Relaxed structures: YScO4

Biaxial strain was applied to YScO4 in the (010) plane. Positive strain is tensile. Indices refer to the conventional cell of the ordered crystal (Cm). The atoms and the rest of the lattice relaxed, so that the only stress is the imposed one.

YScO4 (Cm), relaxed in LDA (CP2K):
{"group": "Cm", "cell": {"a": 6.609, "b": 3.509, "c": 5.817, "beta": 96.0}, "sites": [["O", "2a", 0.0366, 0, 0.3885], ["O", "2a", 0.0834, 0.5, 0.7636], ["O", "2a", 0.2752, 0.5, 0.6621], ["O", "2a", 0.3261, 0, 0.0949], ["Sc", "2a", 0.3583, 0, 0.4553], ["Y", "2a", 0.4993, 0.5, 0.9994]]}

YScO4 (Cm), -1% biaxial strain in the (010) plane, relaxed in r2SCAN (our DFT code):
{"group": "Cm", "cell": {"a": 6.62, "b": 3.6, "c": 5.885, "beta": 96.06}, "sites": [["O", "2a", 0.0362, 0, 0.3882], ["O", "2a", 0.0847, 0.5, 0.7667], ["O", "2a", 0.274, 0.5, 0.6594], ["O", "2a", 0.3275, 0, 0.0957], ["Sc", "2a", 0.3593, 0, 0.4551], ["Y", "2a", 0.4972, 0.5, 0.9987]]}

YScO4 (Cm), -1% biaxial strain in the (010) plane, relaxed in PBEsol (our DFT code):
{"group": "Cm", "cell": {"a": 6.595, "b": 3.586, "c": 5.833, "beta": 95.98}, "sites": [["O", "2a", 0.0361, 0, 0.3891], ["O", "2a", 0.0847, 0.5, 0.7669], ["O", "2a", 0.2741, 0.5, 0.6588], ["O", "2a", 0.3276, 0, 0.095], ["Sc", "2a", 0.3585, 0, 0.4552], ["Y", "2a", 0.4978, 0.5, 0.9989]]}

YScO4 (Cm), -1% biaxial strain in the (010) plane, relaxed in LDA (CP2K):
{"group": "Cm", "cell": {"a": 6.543, "b": 3.552, "c": 5.759, "beta": 96.0}, "sites": [["O", "2a", 0.0362, 0, 0.3899], ["O", "2a", 0.0843, 0.5, 0.7674], ["O", "2a", 0.2746, 0.5, 0.6578], ["O", "2a", 0.3274, 0, 0.0942], ["Sc", "2a", 0.3584, 0, 0.4559], ["Y", "2a", 0.4979, 0.5, 0.9985]]}

YScO4 (Cm), +1% biaxial strain in the (010) plane, relaxed in r2SCAN (our DFT code):
{"group": "Cm", "cell": {"a": 6.754, "b": 3.519, "c": 6.004, "beta": 96.06}, "sites": [["O", "2a", 0.0365, 0, 0.3856], ["O", "2a", 0.0834, 0.5, 0.7601], ["O", "2a", 0.275, 0.5, 0.6669], ["O", "2a", 0.3249, 0, 0.097], ["Sc", "2a", 0.3595, 0, 0.4541], ["Y", "2a", 0.4994, 0.5, 0.0001]]}

YScO4 (Cm), +1% biaxial strain in the (010) plane, relaxed in PBEsol (our DFT code):
{"group": "Cm", "cell": {"a": 6.728, "b": 3.503, "c": 5.951, "beta": 95.98}, "sites": [["O", "2a", 0.0366, 0, 0.3862], ["O", "2a", 0.0833, 0.5, 0.7601], ["O", "2a", 0.2751, 0.5, 0.6666], ["O", "2a", 0.3251, 0, 0.0964], ["Sc", "2a", 0.3588, 0, 0.454], ["Y", "2a", 0, 0, 0.0005]]}

YScO4 (Cm), +1% biaxial strain in the (010) plane, relaxed in LDA (CP2K):
{"group": "Cm", "cell": {"a": 6.676, "b": 3.469, "c": 5.876, "beta": 96.0}, "sites": [["O", "2a", 0.0369, 0, 0.3871], ["O", "2a", 0.0827, 0.5, 0.7603], ["O", "2a", 0.2756, 0.5, 0.6659], ["O", "2a", 0.3248, 0, 0.0957], ["Sc", "2a", 0.3584, 0, 0.4547], ["Y", "2a", 0.0003, 0, 0.0001]]}

YScO4 (Cm), +2% biaxial strain in the (010) plane, relaxed in r2SCAN (our DFT code):
{"group": "Cm", "cell": {"a": 6.821, "b": 3.483, "c": 6.064, "beta": 96.06}, "sites": [["O", "2a", 0.0364, 0, 0.3843], ["O", "2a", 0.0831, 0.5, 0.7575], ["O", "2a", 0.2753, 0.5, 0.67], ["O", "2a", 0.3237, 0, 0.0976], ["Sc", "2a", 0.3602, 0, 0.4536], ["Y", "2a", 0.0001, 0, 0.0007]]}

YScO4 (Cm), +2% biaxial strain in the (010) plane, relaxed in PBEsol (our DFT code):
{"group": "Cm", "cell": {"a": 6.794, "b": 3.467, "c": 6.009, "beta": 95.98}, "sites": [["O", "2a", 0.0366, 0, 0.3849], ["O", "2a", 0.0829, 0.5, 0.7575], ["O", "2a", 0.2754, 0.5, 0.6698], ["O", "2a", 0.3238, 0, 0.0971], ["Sc", "2a", 0.3594, 0, 0.4534], ["Y", "2a", 0.0007, 0, 0.0011]]}

YScO4 (Cm), +2% biaxial strain in the (010) plane, relaxed in LDA (CP2K):
{"group": "Cm", "cell": {"a": 6.742, "b": 3.432, "c": 5.934, "beta": 96.0}, "sites": [["O", "2a", 0.037, 0, 0.3856], ["O", "2a", 0.0825, 0.5, 0.7577], ["O", "2a", 0.2759, 0.5, 0.6691], ["O", "2a", 0.3236, 0, 0.0964], ["Sc", "2a", 0.3589, 0, 0.4541], ["Y", "2a", 0.001, 0, 0.0008]]}

YScO4 (Cm), +2% biaxial strain in the (010) plane, other dimensions held, relaxed in r2SCAN (our DFT code):
{"group": "Cm", "cell": {"a": 6.821, "b": 3.558, "c": 6.064, "beta": 96.06}, "sites": [["O", "2a", 0.0359, 0, 0.3844], ["O", "2a", 0.0831, 0.5, 0.7595], ["O", "2a", 0.2747, 0.5, 0.6683], ["O", "2a", 0.3255, 0, 0.0975], ["Sc", "2a", 0.3601, 0, 0.4535], ["Y", "2a", 0.4996, 0.5, 0.0006]]}

YScO4 (Cm), +2% biaxial strain in the (010) plane, other dimensions held, relaxed in PBEsol (our DFT code):
{"group": "Cm", "cell": {"a": 6.794, "b": 3.543, "c": 6.009, "beta": 95.98}, "sites": [["O", "2a", 0.036, 0, 0.385], ["O", "2a", 0.083, 0.5, 0.7594], ["O", "2a", 0.2747, 0.5, 0.668], ["O", "2a", 0.3257, 0, 0.0969], ["Sc", "2a", 0.3592, 0, 0.4534], ["Y", "2a", 0.0002, 0, 0.001]]}

YScO4 (Cm), +2% biaxial strain in the (010) plane, other dimensions held, relaxed in LDA (CP2K):
{"group": "Cm", "cell": {"a": 6.742, "b": 3.509, "c": 5.934, "beta": 96.0}, "sites": [["O", "2a", 0.0363, 0, 0.3859], ["O", "2a", 0.0825, 0.5, 0.7597], ["O", "2a", 0.2753, 0.5, 0.6672], ["O", "2a", 0.3255, 0, 0.0962], ["Sc", "2a", 0.3587, 0, 0.4542], ["Y", "2a", 0.0005, 0, 0.0006]]}
